Relaxed structures: HfGeSi2O8

In HfGeSi2O8, a fraction x of the Si atoms was replaced by Ti. Every composition used one cell of 12 atoms with 2 of these sites, and the atoms and the lattice relaxed.

HfGeTiSiO8 (I-4m2), unstable to distortion according to a learned potential, relaxed in PBEsol (GPAW):
{"group": "I-4m2", "cell": {"a": 6.511, "c": 6.176}, "sites": [["Ge", "2c", 0, 0.5, 0.25], ["Hf", "2a", 0, 0, 0], ["O", "8i", 0, 0.1881, 0.3179], ["O", "8i", 0, 0.3117, 0.9607], ["Si", "2b", 0, 0, 0.5], ["Ti", "2d", 0, 0.5, 0.75]]}

HfGeTi2O8 (I-4m2), unstable to distortion according to a learned potential, relaxed in PBEsol (GPAW):
{"group": "I-4m2", "cell": {"a": 6.517, "c": 6.511}, "sites": [["Ge", "2c", 0, 0.5, 0.25], ["Hf", "2a", 0, 0, 0], ["O", "8i", 0, 0.2123, 0.3148], ["O", "8i", 0, 0.3006, 0.9364], ["Ti", "2b", 0, 0, 0.5], ["Ti", "2d", 0, 0.5, 0.75]]}
